Relaxed structures: Cu2InGaO4

In Cu2InGaO4, every Cu atom was replaced by Ag or Au. Each began in the structure of Cu2InGaO4, and the atoms and the lattice relaxed within its symmetry.

Cu2InGaO4 (Pmma), relaxed in r2SCAN:
{"group": "Pmma", "cell": {"a": 11.484, "b": 3.129, "c": 5.465}, "sites": [["Cu", "2e", 0.25, 0, 0.7033], ["Cu", "2f", 0.25, 0.5, 0.1396], ["Ga", "2a", 0, 0, 0], ["In", "2d", 0, 0.5, 0.5], ["O", "4i", 0.09, 0, 0.6922], ["O", "4j", 0.0896, 0.5, 0.1479]]}

Cu2InGaO4 (Pmma), relaxed in PBEsol:
{"group": "Pmma", "cell": {"a": 11.454, "b": 3.131, "c": 5.472}, "sites": [["Cu", "2e", 0.25, 0, 0.7054], ["Cu", "2f", 0.25, 0.5, 0.1374], ["Ga", "2a", 0, 0, 0], ["In", "2d", 0, 0.5, 0.5], ["O", "4i", 0.0904, 0, 0.692], ["O", "4j", 0.09, 0.5, 0.1479]]}

Cu2InGaO4 (Pmma), relaxed in r2SCAN+D3(BJ)-ATM:
{"group": "Pmma", "cell": {"a": 11.472, "b": 3.119, "c": 5.449}, "sites": [["Cu", "2e", 0.25, 0, 0.7029], ["Cu", "2f", 0.25, 0.5, 0.1399], ["Ga", "2a", 0, 0, 0], ["In", "2d", 0, 0.5, 0.5], ["O", "4i", 0.0902, 0, 0.6922], ["O", "4j", 0.0896, 0.5, 0.148]]}

Ag2InGaO4 (Pmma), relaxed in PBEsol:
{"group": "Pmma", "cell": {"a": 12.433, "b": 3.128, "c": 5.451}, "sites": [["Ag", "2e", 0.25, 0, 0.6844], ["Ag", "2f", 0.25, 0.5, 0.1574], ["Ga", "2a", 0, 0, 0], ["In", "2d", 0, 0.5, 0.5], ["O", "4i", 0.084, 0, 0.6904], ["O", "4j", 0.083, 0.5, 0.1489]]}

Au2InGaO4 (Pmma), relaxed in PBEsol:
{"group": "Pmma", "cell": {"a": 12.292, "b": 3.145, "c": 5.486}, "sites": [["Au", "2e", 0.25, 0, 0.683], ["Au", "2f", 0.25, 0.5, 0.1577], ["Ga", "2a", 0, 0, 0], ["In", "2d", 0, 0.5, 0.5], ["O", "4i", 0.0833, 0, 0.6905], ["O", "4j", 0.0827, 0.5, 0.1487]]}

Au2InGaO4 (Pmma), relaxed in r2SCAN+D3(BJ)-ATM:
{"group": "Pmma", "cell": {"a": 12.313, "b": 3.143, "c": 5.479}, "sites": [["Au", "2e", 0.25, 0, 0.6819], ["Au", "2f", 0.25, 0.5, 0.1591], ["Ga", "2a", 0, 0, 0], ["In", "2d", 0, 0.5, 0.5], ["O", "4i", 0.0826, 0, 0.6908], ["O", "4j", 0.0821, 0.5, 0.1486]]}
